BVS4 (I-4)

The starting structure is that of GeS2 (I-42d), with Ge replaced by equal parts of B and V in one ordered arrangement.

Method
We optimised the atoms and lattice with plane-wave PBEsol in GPAW, keeping the symmetry. We then ran the hybrid HSE06 (VASP) and r2SCAN (VASP) on the result. For comparison we relaxed it with the machine-learned potential PET-OMat-S.

Computing times, on virtual CPUs of a shared server
Method | k-points | One run
PBEsol (GPAW) | 7×7×7 | 77 s on 2 CPUs
r2SCAN (VASP) | 7×7×7 | not given
HSE06 (VASP) | 4×4×4 | not given
PET-OMat-S | n/a | under 1 s on 1 CPU
One run is the wall time to compute the 6-atom cell from scratch, at fixed geometry with those k-points, plus any analysis of its bands, orbitals and charges, which differs between methods.

The formation energy's elemental references include the S8 molecule.

Structure
The crystal is tetragonal (I-4). Its primitive cell in extended XYZ format, in Å:
6
Lattice="-2.5224 2.5224 4.5531 2.5224 -2.5224 4.5531 2.5224 2.5224 -4.5531" pbc="T T T"
B 0 2.522 2.277
S 1.116 1.392 3.366
S 1.392 -1.116 5.74
S 1.406 1.13 -1.187
S 1.13 3.639 1.187
V 0 0 0

V has 4 S at 2.16 Å; B has 4 S at 1.93 Å.

Properties
Property | Method and value
Band gap (eV) | PBEsol gives 0.52, HSE06 gives 1.49, r2SCAN gives 0.76
Formation energy (eV/atom) | PBEsol gives −0.430, PET-OMat-S gives −0.434
Volume per atom (Å³) | PBEsol gives 19.31, PET-OMat-S gives 21.70
Bulk modulus (GPa) | PBEsol gives 24, PET-OMat-S gives 20
Harmonic-mean electron mass (m_e) | PBEsol gives 0.729, r2SCAN gives 0.828
Shear modulus (GPa) | PBEsol gives 12, PET-OMat-S gives 14

In PBEsol the gap is nearly direct; the valence edge is mainly S p; the conduction edge is mainly V d.

Stability
At 0 K, PBEsol finds no imaginary vibration at the zone centre.